Computed properties of Fe6AlBiN2 (Fm-3m)

Fe6AlBiN2 was modelled from Fe6AlAsN2 (I-42m; itself made from Mn3GeN by substitution) by replacing As by Bi.

VASP relaxed the cell in PBE, with PBE PAW potentials (N, Al, Fe, Bi_d), a 520 eV cutoff, Gaussian smearing of 0.1 eV. That geometry also served for the hybrid HSE06 (our DFT code). A copy was also relaxed with the machine-learned potential PET-OMat-S and PBEsol (our DFT code).

Computing times, on virtual CPUs of a shared Intel Xeon (Granite Rapids) server
Method | k-points | One run
PBE (VASP) | 8×8×8 | not given
PBEsol (our DFT code) | 8×8×8 | 2 min on 2 CPUs
HSE06 (our DFT code) | 4×4×4 | 2.3 min on 6 CPUs
PET-OMat-S | n/a | under 1 s on 1 CPU
One run is the wall time to compute the 10-atom cell from scratch, at fixed geometry with those k-points, plus any analysis of its bands, orbitals and charges, which differs between methods.

The density of states is a broadened average over interpolated bands, and can be 20% or more from the value at the Fermi level itself. Bulk Fe6AlBiN2 was computed with parallel spins. At its relaxed geometry under PBE, one antiparallel start ends about 75 meV per magnetic atom higher, and no other order was tried.

Formation energy (eV/atom): PBE gives 0.020, PET-OMat-S gives 0.016, PBEsol gives −0.060
Spin moment per atom (μB): PBE gives 1.16, HSE06 gives 1.46, PBEsol gives 1.06
Volume per atom (Å³): PBE gives 11.86, PET-OMat-S gives 11.76, PBEsol gives 11.26
Bulk modulus (GPa): PET-OMat-S gives 89
Density of states at E_F (states/eV per atom): PBE gives 0.72, PBEsol gives 1.01

It has no band gap in PBE, and the states at the Fermi level are mainly Fe d.

At 0 K, PET-OMat-S finds no imaginary vibration in a supercell of 80 atoms.

data_Fe6AlBiN2
_symmetry_space_group_name_H-M 'Fm-3m'
_symmetry_Int_Tables_number 225
_cell_length_a 7.799
_cell_length_b 7.799
_cell_length_c 7.799
_cell_angle_alpha 90
_cell_angle_beta 90
_cell_angle_gamma 90
loop_
_atom_site_label
_atom_site_fract_x
_atom_site_fract_y
_atom_site_fract_z
N1 0.25 0.25 0.25
Al1 0 0 0
Fe1 0 0.25 0.25
Bi1 0 0 0.5